Relaxed structures: BaMn2P2

The outermost plane of P on both faces of a (101) film of BaMn2P2 was replaced by As or Sb. The film has 15 atoms in its cell. They relaxed, at the in-plane lattice that an earlier step gave it.

A (101) film of BaMn2P2, about 11 Å thick, spin-polarized, relaxed in PBEsol:
15
Lattice="3.7513 0 0 -1.8757 6.5764 0 0 0 22.6909" pbc="T T F"
P 1.876 1.192 6.526
Mn 0 2.29 6.959
Ba 1.876 5.544 7.723
Mn 1.876 1.97 8.673
P 0 3.157 9.03
P 1.876 0.231 10.074
Mn 0 1.409 10.455
Ba 1.876 4.438 11.345
Mn 1.876 0.89 12.236
P 0 2.068 12.616
P 0 5.719 13.661
Mn 0 0.329 14.018
Ba 1.876 3.333 14.968
Mn 1.876 0.01 15.732
P 0 1.108 16.165

A (101) film of BaMn2P2, about 11 Å thick, with As for the outermost P, spin-polarized, relaxed in PBEsol:
15
Lattice="3.7513 0 0 -1.8757 6.5764 0 0 0 22.6382" pbc="T T F"
As 1.876 1.161 6.325
Mn 0 2.374 6.918
Ba 1.876 5.528 7.717
Mn 1.876 1.973 8.628
P 0 3.154 9.019
P 1.876 0.242 10.033
Mn 0 1.41 10.435
Ba 1.876 4.438 11.319
Mn 1.876 0.89 12.203
P 0 2.058 12.605
P 0 5.722 13.619
Mn 0 0.326 14.01
Ba 1.876 3.348 14.921
Mn 0 6.502 15.72
As 0 1.139 16.313

A (101) film of BaMn2P2, about 11 Å thick, with Sb for the outermost P, spin-polarized, relaxed in PBEsol:
15
Lattice="3.7513 0 0 -1.8757 6.5764 0 0 0 22.6382" pbc="T T F"
Sb 1.876 1.16 5.992
Mn 0 2.547 6.905
Ba 1.876 5.514 7.747
Mn 1.876 1.988 8.587
P 0 3.151 9.05
P 1.876 0.266 10.003
Mn 0 1.413 10.447
Ba 1.876 4.438 11.319
Mn 1.876 0.887 12.191
P 0 2.034 12.635
P 0 5.725 13.588
Mn 0 0.312 14.051
Ba 1.876 3.362 14.891
Mn 0 6.33 15.733
Sb 0 1.139 16.646
